Relaxed structures: Sr2ScNbO6

In Sr2ScNbO6, every Sr atom was replaced by Mg, Ca or Ba. Each began in the structure of Sr2ScNbO6, and the atoms and the lattice relaxed within its symmetry.

Ca2ScNbO6 (P4/mmm), held on the lattice of Sr2ScNbO6, relaxed in PBEsol (Quantum ESPRESSO):
{"group": "P4/mmm", "cell": {"a": 4.024, "c": 8.094}, "sites": [["Ca", "2g", 0, 0, 0.209], ["Nb", "1d", 0.5, 0.5, 0.5], ["O", "2e", 0, 0.5, 0.5], ["O", "2f", 0, 0.5, 0], ["O", "2h", 0.5, 0.5, 0.2596], ["Sc", "1c", 0.5, 0.5, 0]]}
